Computed properties of CoMoSe4 (P2/c)

CoMoSe4 was modelled from CuMoO4 (P-1) by replacing O by Se, then replacing Cu by Co.

The geometry is from PBEsol (420 eV cutoff) under symmetry constraints. Values from the hybrid HSE06 and the machine-learned potential PET-OMat-S follow a separate relaxation.

Computing times, on virtual CPUs of a shared AMD EPYC server
Method | k-points | One run
PBEsol | 6×5×4 | 83 s on 1 CPU
r2SCAN | 6×5×4 | 72 s on 1 CPU
HSE06 | 6×5×4 | 78 s on 6 CPUs
PET-OMat-S | n/a | under 1 s on 1 CPU
PBEsol+DMFT (w2dynamics) | 6×6×6 | not given
One run is the wall time to compute the 12-atom cell from scratch, at fixed geometry with those k-points, plus any analysis of its bands, orbitals and charges, which differs between methods. DMFT's k-points and times are for primitive cells, which can have fewer atoms, and one run covers its bands and all the iterations of its loop.

The properties listed below are for a state with no moment on Co. HSE06 tends to make a metal's bands too wide and its moments too large, so a GGA is often nearer to measurement. The density of states is a broadened average over interpolated bands, and can be 20% or more from the value at the Fermi level itself.

Property | Method and value
Formation energy (eV/atom) | PBEsol gives −0.357, HSE06 gives −0.263, PET-OMat-S gives −0.279
Volume per atom (Å³) | PBEsol gives 17.89, HSE06 gives 18.18, PET-OMat-S gives 18.74
Bulk modulus (GPa) | PBEsol gives 117, PET-OMat-S gives 98
Density of states within 0.4 eV of E_F (states/eV per atom) | PBEsol gives 0.55, HSE06 gives 0.36
Shear modulus (GPa) | PBEsol gives 66, PET-OMat-S gives 55
Debye temperature from elasticity (K) | PBEsol gives 380, PET-OMat-S gives 349

It has no band gap in PBEsol, and the states at the Fermi level are mainly Se p, Co d and Mo d. It has none in HSE06 either. Dynamical mean-field theory (PBEsol+DMFT in w2dynamics; U = 7.3 eV and J = 0.88 eV on Co d; U = 3.2 eV and J = 0.53 eV on Mo d; a static U of 3 eV on Se p) describes the paramagnet at 600 K. Such results depend on U and J, and some true Mott insulators stay metals. The paramagnet is a Fermi liquid. It has a mass enhancement of 1.2 and no large unscreened d moment.

At 0 K, PBEsol finds no imaginary vibration at the zone centre.

data_CoMoSe4
_symmetry_space_group_name_H-M 'P2/c'
_symmetry_Int_Tables_number 13
_cell_length_a 5.266
_cell_length_b 6.818
_cell_length_c 5.981
_cell_angle_alpha 90
_cell_angle_beta 91.32
_cell_angle_gamma 90
loop_
_atom_site_label
_atom_site_fract_x
_atom_site_fract_y
_atom_site_fract_z
Se1 0.2683 0.6015 0.0664
Se2 0.2035 0.1214 0.068
Co1 0 0.3749 0.25
Mo1 0.5 0.1086 0.75